Relaxed structures: AuCu2Zn

The outermost plane of Au on both faces of a (110) film of AuCu2Zn was replaced by Ag, Cd or Hg. The film has 16 atoms in its cell. They relaxed, at the in-plane lattice that an earlier step gave it.

A (110) film of AuCu2Zn, about 9 Å thick ({101} on the underlying tetragonal axes), relaxed in PBEsol:
16
Lattice="5.5136 0 0 0 4.4563 0 0 0 19.529" pbc="T T F"
Au 0 0.933 6.39
Zn 2.757 0.913 6.351
Cu 1.465 3.153 6.606
Cu 4.048 3.153 6.606
Cu 1.475 1.467 8.535
Cu 4.038 1.467 8.535
Au 0 3.68 8.784
Zn 2.757 3.699 8.781
Au 0 1.43 10.745
Zn 2.757 1.411 10.748
Cu 1.475 3.643 10.994
Cu 4.038 3.643 10.994
Cu 1.465 1.957 12.923
Cu 4.048 1.957 12.923
Au 0 4.177 13.139
Zn 2.757 4.197 13.178

A (110) film of AuCu2Zn, about 9 Å thick ({101} on the underlying tetragonal axes), with Ag for the outermost Au, relaxed in PBEsol:
16
Lattice="5.5136 0 0 0 4.4563 0 0 0 19.8268" pbc="T T F"
Zn 2.757 0.945 6.543
Ag 0 0.962 6.512
Cu 1.505 3.176 6.775
Cu 4.009 3.176 6.775
Cu 1.457 1.521 8.712
Cu 4.057 1.521 8.712
Au 0 3.734 8.875
Zn 2.757 3.755 8.942
Zn 2.757 1.355 10.885
Au 0 1.375 10.952
Cu 1.457 3.588 11.115
Cu 4.057 3.588 11.115
Cu 1.505 1.934 13.052
Cu 4.009 1.934 13.052
Ag 0 4.148 13.315
Zn 2.757 4.164 13.284

A (110) film of AuCu2Zn, about 9 Å thick ({101} on the underlying tetragonal axes), with Cd for the outermost Au, relaxed in PBEsol:
16
Lattice="5.5136 0 0 0 4.4563 0 0 0 19.8268" pbc="T T F"
Cd 0 1.065 6.381
Zn 2.757 1.053 6.598
Cu 1.508 3.271 6.756
Cu 4.006 3.271 6.756
Cu 1.47 1.701 8.8
Cu 4.044 1.701 8.8
Au 0 3.882 8.829
Zn 2.757 3.928 8.881
Zn 2.757 1.181 10.946
Au 0 1.228 10.998
Cu 1.47 3.409 11.027
Cu 4.044 3.409 11.027
Cu 1.508 1.839 13.071
Cu 4.006 1.839 13.071
Zn 2.757 4.057 13.229
Cd 0 4.044 13.446

A (110) film of AuCu2Zn, about 9 Å thick ({101} on the underlying tetragonal axes), with Hg for the outermost Au, relaxed in PBEsol:
16
Lattice="5.5136 0 0 0 4.4563 0 0 0 19.8268" pbc="T T F"
Hg 0 1.058 6.284
Zn 2.757 1.038 6.578
Cu 1.495 3.26 6.742
Cu 4.018 3.26 6.742
Cu 1.476 1.692 8.8
Cu 4.037 1.692 8.8
Au 0 3.867 8.841
Zn 2.757 3.923 8.859
Au 0 1.243 10.985
Zn 2.757 1.186 10.968
Cu 1.476 3.417 11.027
Cu 4.037 3.417 11.027
Cu 1.495 1.85 13.085
Cu 4.018 1.85 13.085
Zn 2.757 4.071 13.249
Hg 0 4.052 13.543
